Computed properties of Mo2RuIrO8 (P2/m)

Mo2RuIrO8 was derived from Ru3IrO8 (P2/m; itself made from RuO2 by substitution) by replacing 66.7% of the Ru by Mo in an ordered pattern.

Method
VASP relaxed the cell in r2SCAN, with PBE PAW potentials (O, Mo_sv, Ru_pv, Ir), a 520 eV cutoff, Gaussian smearing of 0.1 eV. A copy was also relaxed with PBEsol (VASP) and the machine-learned potential MACE-MPA-0.

Computing times, on virtual CPUs of a shared Intel Xeon server
Method | k-points | One run
r2SCAN (VASP) | 8×11×4 | 2 min on 12 CPUs
PBEsol (VASP) | 8×11×4 | 2.6 min on 4 CPUs
MS2 (VASP) | 8×11×4 | 2.4 min on 8 CPUs
MACE-MPA-0 | n/a | under 1 s on 1 CPU
One run is the wall time to compute the 12-atom cell from scratch, at fixed geometry with those k-points, plus any analysis of its bands, orbitals and charges, which differs between methods.

The density of states is a broadened average over interpolated bands, and can be 20% or more from the value at the Fermi level itself.

Properties
Property | Method and value
Formation energy (eV/atom) | r2SCAN gives −1.583, PBEsol gives −1.507
Volume per atom (Å³) | r2SCAN gives 10.93, PBEsol gives 10.77, MACE-MPA-0 gives 11.58
Bulk modulus (GPa) | MACE-MPA-0 gives 220
Density of states within 0.4 eV of E_F (states/eV per atom) | r2SCAN gives 0.49, PBEsol gives 0.54

It has no band gap in r2SCAN.

Stability
At 0 K, MACE-MPA-0 finds no imaginary vibration in a supercell of 48 atoms.

Structure
The crystal is monoclinic (P2/m). Its primitive cell in POSCAR format:
Mo2RuIrO8
1.0
4.7252 0 -0.0331
0 2.9367 0
-0.0663 0 9.4549
O Mo Ru Ir
8 2 1 1
Direct
0.8001 0.5 0.8526
0.1999 0.5 0.1474
0.7058 0 0.1043
0.2942 0 0.8957
0.7937 0.5 0.3502
0.2063 0.5 0.6498
0.7136 0 0.6051
0.2864 0 0.3949
0.9993 0 0.7488
0.0007 0 0.2512
0.5 0.5 0.5
0.5 0.5 0